Relaxed structures: InP

Films of InP with (11-20) faces were cut to different thicknesses. Each has the bulk's composition, and bare surfaces. The in-plane lattice was held at the bulk's, and all atoms relaxed.

The (11-20) surface of InP (P63mc), 4.2 Å film, relaxed in r2SCAN (VASP):
8
Lattice="6.8434 0 0 0 7.2188 0 0 0 15.1028" pbc="T T F"
P 4.403 1.154 6.307
P 0.981 6.065 6.307
In 6.725 0.907 7.196
In 3.303 6.312 7.196
In 3.303 2.703 7.907
In 6.725 4.516 7.907
P 0.981 2.456 8.796
P 4.403 4.763 8.796

The (11-20) surface of InP (P63mc), 4.2 Å film, relaxed in PBE (Quantum ESPRESSO):
8
Lattice="6.9094 0 0 0 7.2927 0 0 0 15.1028" pbc="T T F"
P 4.446 1.157 6.283
P 0.991 6.136 6.283
In 6.789 0.919 7.205
In 3.334 6.374 7.205
In 3.334 2.728 7.898
In 6.789 4.565 7.898
P 0.991 2.49 8.82
P 4.446 4.803 8.82

The (11-20) surface of InP (P63mc), 6.3 Å film, relaxed in r2SCAN (VASP):
12
Lattice="6.8434 0 0 0 7.2188 0 0 0 17.2057" pbc="T T F"
P 4.309 1.363 6.323
P 0.887 5.856 6.323
In 6.69 0.847 6.863
In 3.269 6.371 6.863
P 0.961 2.387 8.603
In 3.579 2.362 8.603
P 4.382 4.832 8.603
In 0.158 4.857 8.603
In 6.69 0.847 10.342
In 3.269 6.371 10.342
P 4.309 1.363 10.883
P 0.887 5.856 10.883

The (11-20) surface of InP (P63mc), 6.3 Å film, relaxed in PBE (Quantum ESPRESSO):
12
Lattice="6.9094 0 0 0 7.2927 0 0 0 17.2057" pbc="T T F"
P 4.348 1.38 6.291
P 0.893 5.912 6.291
In 6.754 0.854 6.851
In 3.299 6.438 6.851
P 0.972 2.414 8.603
In 3.62 2.376 8.603
In 0.165 4.917 8.603
P 4.426 4.878 8.603
In 6.754 0.854 10.355
In 3.299 6.438 10.355
P 4.348 1.38 10.915
P 0.893 5.912 10.915

The (11-20) surface of InP (P63mc), 8.4 Å film, relaxed in r2SCAN (VASP):
16
Lattice="6.8434 0 0 0 7.2188 0 0 0 19.3085" pbc="T T F"
P 4.3 1.315 6.324
P 0.878 5.904 6.324
In 6.653 0.841 6.997
In 3.232 6.377 6.997
In 3.521 2.393 8.498
In 0.1 4.826 8.498
P 0.937 2.4 8.644
P 4.358 4.819 8.644
P 4.358 1.21 10.664
P 0.937 6.009 10.664
In 0.1 1.216 10.811
In 3.521 6.002 10.811
In 3.232 2.768 12.311
In 6.653 4.451 12.311
P 0.878 2.295 12.984
P 4.3 4.924 12.984

The (11-20) surface of InP (P63mc), 8.4 Å film, relaxed in PBE (Quantum ESPRESSO):
16
Lattice="6.9094 0 0 0 7.2927 0 0 0 19.3085" pbc="T T F"
P 4.339 1.329 6.284
P 0.884 5.963 6.284
In 6.716 0.849 6.978
In 3.261 6.444 6.978
In 3.558 2.411 8.487
In 0.104 4.881 8.487
P 0.947 2.428 8.635
P 4.402 4.865 8.635
P 4.402 1.219 10.674
P 0.947 6.074 10.674
In 0.104 1.235 10.821
In 3.558 6.058 10.821
In 3.261 2.798 12.331
In 6.716 4.495 12.331
P 0.884 2.317 13.025
P 4.339 4.976 13.025
